Sn4Cd4Te3Se5 (Cmm2)

Sn4Cd4Te3Se5 was derived from SnZnSe2 (Pmn21; itself made from InS by substitution) by replacing 37.5% of the Se by Te in an ordered pattern, then rearranging the Te and Se atoms into a pattern of space group Cmm2, then replacing Zn by Cd.

Structure relaxed by r2SCAN+rVV10 in the program VASP. Also run on that structure: the hybrid HSE06 (VASP). Relaxed separately: rev-vdW-DF2 (VASP).

Computing times, on virtual CPUs of a shared AMD EPYC server
Method | k-points | One run
r2SCAN+rVV10 (VASP) | 5×5×3 | 9.2 min on 16 CPUs
rev-vdW-DF2 (VASP) | 5×5×3 | 3 min on 12 CPUs
HSE06 (VASP) | 3×3×2 | 20 min on 16 CPUs
One run is the wall time to compute the 16-atom cell from scratch, at fixed geometry with those k-points, plus any analysis of its bands, orbitals and charges, which differs between methods.

Spin-orbit coupling is left out of the properties listed below, though the crystal holds Te.

data_Sn4Cd4Te3Se5
_symmetry_space_group_name_H-M 'Cmm2'
_symmetry_Int_Tables_number 35
_cell_length_a 8.923
_cell_length_b 9.056
_cell_length_c 12.289
_cell_angle_alpha 90
_cell_angle_beta 90
_cell_angle_gamma 90
loop_
_atom_site_label
_atom_site_fract_x
_atom_site_fract_y
_atom_site_fract_z
Cd1 0 0.2505 0.4979
Cd2 0.2508 0 0.4925
Te1 0 0.2593 0.8939
Te2 0 0 0.6419
Se1 0 0.5 0.6211
Se2 0.2291 0 0.1164
Se3 0.25 0.25 0.3689
Sn1 0 0.2168 0.1289
Sn2 0.2538 0 0.8971

Property | Method and value
Band gap (eV) | r2SCAN+rVV10 gives 0.30, HSE06 gives 0.60, rev-vdW-DF2 gives 0.08
Formation energy (eV/atom) | r2SCAN+rVV10 gives −0.388, rev-vdW-DF2 gives −0.332
Volume per atom (Å³) | r2SCAN+rVV10 gives 31.03, rev-vdW-DF2 gives 30.81
Harmonic-mean electron mass (m_e) | r2SCAN+rVV10 gives 0.237
Harmonic-mean hole mass (m_e) | r2SCAN+rVV10 gives 0.29

In r2SCAN+rVV10 the gap is indirect; the valence edge is mainly Te p and Sn s.